Relaxed structures: In8Bi2AsP3

In In8Bi2AsP3, every Bi atom was replaced by Sb or Pb. Each began in the structure of In8Bi2AsP3, and the atoms and the lattice relaxed within its symmetry.

In8Bi2AsP3 (Pm), relaxed in vdW-DF2 (VASP):
{"group": "Pm", "cell": {"a": 7.311, "b": 4.219, "c": 13.798, "beta": 100.63}, "sites": [["As", "1b", 0.9291, 0.5, 0.2849], ["Bi", "1a", 0.9996, 0, 0.9972], ["Bi", "1b", 0.5005, 0.5, 0.0011], ["In", "1a", 0.149, 0, 0.4117], ["In", "1a", 0.2733, 0, 0.823], ["In", "1a", 0.7149, 0, 0.1729], ["In", "1a", 0.8611, 0, 0.5927], ["In", "1b", 0.2301, 0.5, 0.1738], ["In", "1b", 0.3627, 0.5, 0.5944], ["In", "1b", 0.6304, 0.5, 0.4091], ["In", "1b", 0.7781, 0.5, 0.8228], ["P", "1a", 0.4267, 0, 0.2846], ["P", "1a", 0.5708, 0, 0.7171], ["P", "1b", 0.0736, 0.5, 0.7149]]}

In8Bi2AsP3 (Pm), relaxed in HSE06 (our DFT code):
{"group": "Pm", "cell": {"a": 6.95, "b": 3.974, "c": 12.956, "beta": 100.18}, "sites": [["As", "1b", 0.9312, 0.5, 0.2892], ["Bi", "1a", 0.9997, 0, 0.9988], ["Bi", "1b", 0.5, 0.5, 0.9991], ["In", "1a", 0.1489, 0, 0.4152], ["In", "1a", 0.2707, 0, 0.8237], ["In", "1a", 0.7184, 0, 0.1717], ["In", "1a", 0.8595, 0, 0.5887], ["In", "1b", 0.2322, 0.5, 0.1734], ["In", "1b", 0.3629, 0.5, 0.5909], ["In", "1b", 0.6321, 0.5, 0.4126], ["In", "1b", 0.7756, 0.5, 0.8243], ["P", "1a", 0.4304, 0, 0.2892], ["P", "1a", 0.5686, 0, 0.7127], ["P", "1b", 0.0699, 0.5, 0.7105]]}

In8Sb2AsP3 (Pm), relaxed in PBEsol (our DFT code):
{"group": "Pm", "cell": {"a": 6.885, "b": 3.968, "c": 12.412, "beta": 100.56}, "sites": [["As", "1b", 0.9276, 0.5, 0.288], ["In", "1a", 0.1461, 0, 0.4147], ["In", "1a", 0.2759, 0, 0.8345], ["In", "1a", 0.7133, 0, 0.1592], ["In", "1a", 0.8621, 0, 0.5895], ["In", "1b", 0.2259, 0.5, 0.162], ["In", "1b", 0.3671, 0.5, 0.5928], ["In", "1b", 0.6279, 0.5, 0.4117], ["In", "1b", 0.7821, 0.5, 0.8369], ["P", "1a", 0.4275, 0, 0.2871], ["P", "1a", 0.5731, 0, 0.7147], ["P", "1b", 0.0719, 0.5, 0.7112], ["Sb", "1a", 0.0012, 0, 0.9998], ["Sb", "1b", 0.4982, 0.5, 0.9979]]}

In8Sb2AsP3 (Pm), relaxed in r2SCAN+rVV10 (our DFT code):
{"group": "Pm", "cell": {"a": 6.912, "b": 3.999, "c": 12.403, "beta": 100.84}, "sites": [["As", "1b", 0.9265, 0.5, 0.2873], ["In", "1a", 0.1443, 0, 0.4134], ["In", "1a", 0.2782, 0, 0.8366], ["In", "1a", 0.7124, 0, 0.1578], ["In", "1a", 0.8633, 0, 0.5904], ["In", "1b", 0.2238, 0.5, 0.1603], ["In", "1b", 0.3673, 0.5, 0.5931], ["In", "1b", 0.628, 0.5, 0.411], ["In", "1b", 0.7832, 0.5, 0.8387], ["P", "1a", 0.4265, 0, 0.2866], ["P", "1a", 0.574, 0, 0.715], ["P", "1b", 0.0732, 0.5, 0.7119], ["Sb", "1a", 0.0012, 0, 0.9996], ["Sb", "1b", 0.4982, 0.5, 0.9983]]}

In8Sb2AsP3 (Pm), relaxed in HSE06 (our DFT code):
{"group": "Pm", "cell": {"a": 6.924, "b": 4.006, "c": 12.513, "beta": 100.7}, "sites": [["As", "1b", 0.9248, 0.5, 0.2858], ["In", "1a", 0.1434, 0, 0.4111], ["In", "1a", 0.2787, 0, 0.8365], ["In", "1a", 0.7115, 0, 0.1577], ["In", "1a", 0.8651, 0, 0.5928], ["In", "1b", 0.2232, 0.5, 0.1602], ["In", "1b", 0.3695, 0.5, 0.5954], ["In", "1b", 0.6251, 0.5, 0.4087], ["In", "1b", 0.7839, 0.5, 0.8388], ["P", "1a", 0.425, 0, 0.2848], ["P", "1a", 0.5755, 0, 0.717], ["P", "1b", 0.0754, 0.5, 0.7135], ["Sb", "1a", 0.001, 0, 0.999], ["Sb", "1b", 0.4979, 0.5, 0.9986]]}

In8Pb2AsP3 (Pm), relaxed in PBEsol (our DFT code):
{"group": "Pm", "cell": {"a": 6.787, "b": 3.925, "c": 13.051, "beta": 99.79}, "sites": [["As", "1b", 0.9296, 0.5, 0.2938], ["In", "1a", 0.1455, 0, 0.4186], ["In", "1a", 0.2692, 0, 0.8191], ["In", "1a", 0.7155, 0, 0.1736], ["In", "1a", 0.8602, 0, 0.5848], ["In", "1b", 0.2344, 0.5, 0.1776], ["In", "1b", 0.3666, 0.5, 0.5883], ["In", "1b", 0.6308, 0.5, 0.4164], ["In", "1b", 0.7784, 0.5, 0.8228], ["P", "1a", 0.43, 0, 0.2951], ["P", "1a", 0.5718, 0, 0.7086], ["P", "1b", 0.0692, 0.5, 0.7036], ["Pb", "1a", 0.0055, 0, 0.0002], ["Pb", "1b", 0.4935, 0.5, 0.9975]]}

In8Pb2AsP3 (Pm), relaxed in vdW-DF2 (VASP):
{"group": "Pm", "cell": {"a": 7.316, "b": 4.212, "c": 14.022, "beta": 100.01}, "sites": [["As", "1b", 0.9269, 0.5, 0.2804], ["In", "1a", 0.1424, 0, 0.4106], ["In", "1a", 0.2636, 0, 0.8123], ["In", "1a", 0.7094, 0, 0.1728], ["In", "1a", 0.8598, 0, 0.5907], ["In", "1b", 0.2423, 0.5, 0.1851], ["In", "1b", 0.367, 0.5, 0.5947], ["In", "1b", 0.6342, 0.5, 0.4118], ["In", "1b", 0.7801, 0.5, 0.8233], ["P", "1a", 0.4312, 0, 0.293], ["P", "1a", 0.5713, 0, 0.7205], ["P", "1b", 0.069, 0.5, 0.7074], ["Pb", "1a", 0.0338, 0, 0.9977], ["Pb", "1b", 0.4691, 0.5, 0.9998]]}

In8Pb2AsP3 (Pm), relaxed in r2SCAN+rVV10 (our DFT code):
{"group": "Pm", "cell": {"a": 6.824, "b": 3.944, "c": 13.025, "beta": 99.93}, "sites": [["As", "1b", 0.9293, 0.5, 0.2929], ["In", "1a", 0.1442, 0, 0.4181], ["In", "1a", 0.2706, 0, 0.8208], ["In", "1a", 0.7159, 0, 0.1733], ["In", "1a", 0.8614, 0, 0.5851], ["In", "1b", 0.233, 0.5, 0.1764], ["In", "1b", 0.366, 0.5, 0.5879], ["In", "1b", 0.6311, 0.5, 0.4162], ["In", "1b", 0.7779, 0.5, 0.8233], ["P", "1a", 0.4294, 0, 0.2941], ["P", "1a", 0.5715, 0, 0.709], ["P", "1b", 0.0699, 0.5, 0.7051], ["Pb", "1a", 0.004, 0, 0.9998], ["Pb", "1b", 0.4957, 0.5, 0.998]]}

In8Pb2AsP3 (Pm), relaxed in HSE06 (our DFT code):
{"group": "Pm", "cell": {"a": 6.844, "b": 3.953, "c": 13.206, "beta": 99.75}, "sites": [["As", "1b", 0.929, 0.5, 0.2924], ["In", "1a", 0.1438, 0, 0.4167], ["In", "1a", 0.269, 0, 0.8184], ["In", "1a", 0.7154, 0, 0.1748], ["In", "1a", 0.8617, 0, 0.5863], ["In", "1b", 0.2346, 0.5, 0.1786], ["In", "1b", 0.3672, 0.5, 0.5894], ["In", "1b", 0.63, 0.5, 0.415], ["In", "1b", 0.7781, 0.5, 0.8218], ["P", "1a", 0.4295, 0, 0.2944], ["P", "1a", 0.5715, 0, 0.7097], ["P", "1b", 0.07, 0.5, 0.7046], ["Pb", "1a", 0.0068, 0, 0.9994], ["Pb", "1b", 0.4933, 0.5, 0.9984]]}

In8Pb2AsP3 (Pm), relaxed in LDA (CP2K):
{"group": "Pm", "cell": {"a": 6.745, "b": 3.902, "c": 12.818, "beta": 99.95}, "sites": [["As", "1b", 0.9288, 0.5, 0.2924], ["In", "1a", 0.1452, 0, 0.4186], ["In", "1a", 0.2707, 0, 0.8224], ["In", "1a", 0.7151, 0, 0.1705], ["In", "1a", 0.8603, 0, 0.5847], ["In", "1b", 0.2326, 0.5, 0.1744], ["In", "1b", 0.366, 0.5, 0.588], ["In", "1b", 0.6312, 0.5, 0.4166], ["In", "1b", 0.779, 0.5, 0.8261], ["P", "1a", 0.4294, 0, 0.2936], ["P", "1a", 0.5723, 0, 0.7099], ["P", "1b", 0.0697, 0.5, 0.7052], ["Pb", "1a", 0.0057, 0, 0], ["Pb", "1b", 0.4939, 0.5, 0.9975]]}
